In2Ga2SeTe3 (R3m)

The starting structure is that of InTe (Fm-3m), with 1/4 of the Te replaced by Se and 1/2 of the In replaced by Ga in one ordered arrangement.

Method
r2SCAN: meta-GGA DFT (VASP), gave the structure
PBEsol: plane-wave DFT (VASP), relaxed for itself
SevenNet-l3i5: machine-learned potential, relaxed for itself

Computing times, on virtual CPUs of a shared Intel Xeon server
Method | k-points | One run
r2SCAN (VASP) | 10×10×10 | 3.7 min on 8 CPUs
PBEsol (VASP) | 10×10×10 | 2.3 min on 6 CPUs
SevenNet-l3i5 | n/a | under 1 s on 1 CPU
One run is the wall time to compute the 8-atom cell from scratch, at fixed geometry with those k-points, plus any analysis of its bands, orbitals and charges, which differs between methods.

The density of states is a broadened average over interpolated bands, and can be 20% or more from the value at the Fermi level itself. The k-mesh alone can make changes of about 3% in the density of states, so its trend here is hardly resolved.

Structure
The crystal is trigonal (R3m). Its primitive cell in POSCAR format:
In2Ga2SeTe3
1.0
2.1152 -3.6636 0
2.1152 3.6636 0
-2.1152 -1.2212 13.8532
Ga Se In Te
2 1 2 3
Direct
0.4998 0.9996 0.4994
0.2454 0.4907 0.7361
0.1245 0.2489 0.3734
0.9986 0.9973 0.9959
0.7566 0.5132 0.2698
0.3769 0.7538 0.1306
0.874 0.748 0.622
0.6243 0.2485 0.8728

Properties
Property | r2SCAN | PBEsol | SevenNet-l3i5
Formation energy (eV/atom) | −0.335 | −0.281 | −0.287
Volume per atom (Å³) | 26.84 | 25.71 | 27.65
Bulk modulus (GPa) | n/a | n/a | 41
Density of states at E_F (states/eV per atom) | 0.34 | 0.37 | n/a

It has no band gap in r2SCAN.

Stability
At 0 K, SevenNet-l3i5 finds no imaginary vibration in a supercell of 32 atoms.